Relaxed structures: InGaPSb

One point defect at a time was put into InGaPSb: Ga vacancy (next to 2 P and 2 Sb); Sb-on-Ga antisite (next to 2 P and 2 Sb); In-on-Sb antisite (next to 4 In). The perfect cell has 32 atoms. Its lattice was held, and the atoms relaxed.

A neutral Ga vacancy (next to 2 P and 2 Sb) in InGaPSb (Pmm2), 32-atom cell, relaxed in r2SCAN:
{"group": "Fmm2", "cell": {"a": 8.503, "b": 16.902, "c": 24.144}, "sites": [["Ga", "4a", 0, 0, 0.4866], ["Ga", "8c", 0, 0.2452, 0.4809], ["Ga", "16e", 0.2427, 0.1263, 0.8826], ["In", "4a", 0, 0, 0.2723], ["In", "4a", 0, 0, 0.7702], ["In", "8c", 0, 0.248, 0.7682], ["In", "16e", 0.2463, 0.1162, 0.1176], ["P", "8b", 0.25, 0.25, 0.3278], ["P", "8c", 0, 0.1218, 0.4312], ["P", "8c", 0, 0.1312, 0.9358], ["P", "8d", 0.2469, 0, 0.8311], ["Sb", "8b", 0.25, 0.25, 0.0482], ["Sb", "8c", 0, 0.1221, 0.6911], ["Sb", "8c", 0, 0.1239, 0.1944], ["Sb", "8d", 0.2056, 0, 0.035]]}

A neutral Ga vacancy (next to 2 P and 2 Sb) in InGaPSb (Pmm2), 32-atom cell, relaxed in PBEsol:
{"group": "Fmm2", "cell": {"a": 8.482, "b": 16.823, "c": 24.031}, "sites": [["Ga", "4a", 0, 0, 0.4869], ["Ga", "8c", 0, 0.2455, 0.4816], ["Ga", "16e", 0.2423, 0.1264, 0.8831], ["In", "4a", 0, 0, 0.2729], ["In", "4a", 0, 0, 0.7706], ["In", "8c", 0, 0.2476, 0.768], ["In", "16e", 0.2452, 0.1137, 0.1168], ["P", "8b", 0.25, 0.25, 0.328], ["P", "8c", 0, 0.122, 0.4313], ["P", "8c", 0, 0.129, 0.9376], ["P", "8d", 0.2469, 0, 0.8316], ["Sb", "8b", 0.25, 0.25, 0.0491], ["Sb", "8c", 0, 0.1212, 0.6904], ["Sb", "8c", 0, 0.1234, 0.1943], ["Sb", "8d", 0.1972, 0, 0.0317]]}

A neutral Sb-on-Ga antisite (next to 2 P and 2 Sb) in InGaPSb (Pmm2), 32-atom cell, relaxed in r2SCAN:
{"group": "Fmm2", "cell": {"a": 8.503, "b": 16.902, "c": 24.144}, "sites": [["Ga", "4a", 0, 0, 0.4793], ["Ga", "8c", 0, 0.2352, 0.4839], ["Ga", "16e", 0.245, 0.1298, 0.8796], ["In", "4a", 0, 0, 0.2758], ["In", "4a", 0, 0, 0.7676], ["In", "8c", 0, 0.2475, 0.7657], ["In", "16e", 0.242, 0.1261, 0.1219], ["P", "8b", 0.25, 0.25, 0.325], ["P", "8c", 0, 0.1202, 0.4285], ["P", "8c", 0, 0.1494, 0.9305], ["P", "8d", 0.2413, 0, 0.8321], ["Sb", "4a", 0, 0, 0.9715], ["Sb", "8b", 0.25, 0.25, 0.0474], ["Sb", "8c", 0, 0.1213, 0.1977], ["Sb", "8c", 0, 0.1232, 0.6915], ["Sb", "8d", 0.2448, 0, 0.5476]]}

A neutral Sb-on-Ga antisite (next to 2 P and 2 Sb) in InGaPSb (Pmm2), 32-atom cell, relaxed in PBEsol:
{"group": "Fmm2", "cell": {"a": 8.482, "b": 16.823, "c": 24.031}, "sites": [["Ga", "4a", 0, 0, 0.479], ["Ga", "8c", 0, 0.2344, 0.4843], ["Ga", "16e", 0.2448, 0.1301, 0.8798], ["In", "4a", 0, 0, 0.2772], ["In", "4a", 0, 0, 0.768], ["In", "8c", 0, 0.2469, 0.7656], ["In", "16e", 0.2406, 0.1255, 0.1219], ["P", "8b", 0.25, 0.25, 0.3247], ["P", "8c", 0, 0.12, 0.4279], ["P", "8c", 0, 0.1499, 0.9305], ["P", "8d", 0.2404, 0, 0.8328], ["Sb", "4a", 0, 0, 0.9698], ["Sb", "8b", 0.25, 0.25, 0.0477], ["Sb", "8c", 0, 0.1207, 0.1983], ["Sb", "8c", 0, 0.1226, 0.691], ["Sb", "8d", 0.2457, 0, 0.5469]]}

A neutral In-on-Sb antisite (next to 4 In) in InGaPSb (Pmm2), 32-atom cell, relaxed in r2SCAN:
{"group": "Fmm2", "cell": {"a": 8.503, "b": 16.902, "c": 24.144}, "sites": [["Ga", "8b", 0.25, 0.25, 0.0047], ["Ga", "8c", 0, 0.1252, 0.1055], ["Ga", "8c", 0, 0.127, 0.6088], ["Ga", "8d", 0.2444, 0, 0.5053], ["In", "4a", 0, 0, 0.816], ["In", "8b", 0.25, 0.25, 0.2464], ["In", "8c", 0, 0.1141, 0.8987], ["In", "8c", 0, 0.1279, 0.3909], ["In", "8d", 0.2436, 0, 0.7427], ["P", "4a", 0, 0, 0.0541], ["P", "4a", 0, 0, 0.5583], ["P", "8c", 0, 0.2498, 0.0547], ["P", "16e", 0.2452, 0.1251, 0.4543], ["Sb", "4a", 0, 0, 0.3165], ["Sb", "8c", 0, 0.2392, 0.8198], ["Sb", "16e", 0.2458, 0.1262, 0.1706]]}

A neutral In-on-Sb antisite (next to 4 In) in InGaPSb (Pmm2), 32-atom cell, relaxed in PBEsol:
{"group": "Fmm2", "cell": {"a": 8.482, "b": 16.823, "c": 24.031}, "sites": [["Ga", "8b", 0.25, 0.25, 0.0046], ["Ga", "8c", 0, 0.125, 0.1047], ["Ga", "8c", 0, 0.1277, 0.6088], ["Ga", "8d", 0.2426, 0, 0.5056], ["In", "4a", 0, 0, 0.8151], ["In", "8b", 0.25, 0.25, 0.247], ["In", "8c", 0, 0.1118, 0.9002], ["In", "8c", 0, 0.1291, 0.3905], ["In", "8d", 0.2453, 0, 0.7423], ["P", "4a", 0, 0, 0.0532], ["P", "4a", 0, 0, 0.5592], ["P", "8c", 0, 0.2497, 0.0542], ["P", "16e", 0.2439, 0.1249, 0.4544], ["Sb", "4a", 0, 0, 0.3165], ["Sb", "8c", 0, 0.2363, 0.8203], ["Sb", "16e", 0.2448, 0.1268, 0.1706]]}
